Relaxed structures: Pd2SeTe

Biaxial strain was applied to Pd2SeTe in the (0001) plane. Positive strain is tensile. The atoms and the rest of the lattice relaxed, so that the only stress is the imposed one.

Pd2SeTe (P-6m2), -2% biaxial strain in the (0001) plane, relaxed in PBE (VASP):
{"group": "P-6m2", "cell": {"a": 3.98, "c": 5.863}, "sites": [["Pd", "2i", "2/3", "1/3", 0.2447], ["Se", "1a", 0, 0, 0], ["Te", "1d", "1/3", "2/3", 0.5]]}

Pd2SeTe (P-6m2), -1% biaxial strain in the (0001) plane, relaxed in PBE (VASP):
{"group": "P-6m2", "cell": {"a": 4.021, "c": 5.789}, "sites": [["Pd", "2i", "2/3", "1/3", 0.2455], ["Se", "1a", 0, 0, 0], ["Te", "1d", "1/3", "2/3", 0.5]]}

Pd2SeTe (P-6m2), +1% biaxial strain in the (0001) plane, relaxed in PBE (VASP):
{"group": "P-6m2", "cell": {"a": 4.102, "c": 5.666}, "sites": [["Pd", "2i", "2/3", "1/3", 0.2467], ["Se", "1a", 0, 0, 0], ["Te", "1d", "1/3", "2/3", 0.5]]}

Pd2SeTe (P-6m2), +2% biaxial strain in the (0001) plane, relaxed in PBE (VASP):
{"group": "P-6m2", "cell": {"a": 4.143, "c": 5.614}, "sites": [["Pd", "2i", "2/3", "1/3", 0.2471], ["Se", "1a", 0, 0, 0], ["Te", "1d", "1/3", "2/3", 0.5]]}

Pd2SeTe (P-6m2), +2% biaxial strain in the (0001) plane, other dimensions held, relaxed in PBE (VASP):
{"group": "P-6m2", "cell": {"a": 4.143, "c": 5.723}, "sites": [["Pd", "2i", "2/3", "1/3", 0.247], ["Se", "1a", 0, 0, 0], ["Te", "1d", "1/3", "2/3", 0.5]]}
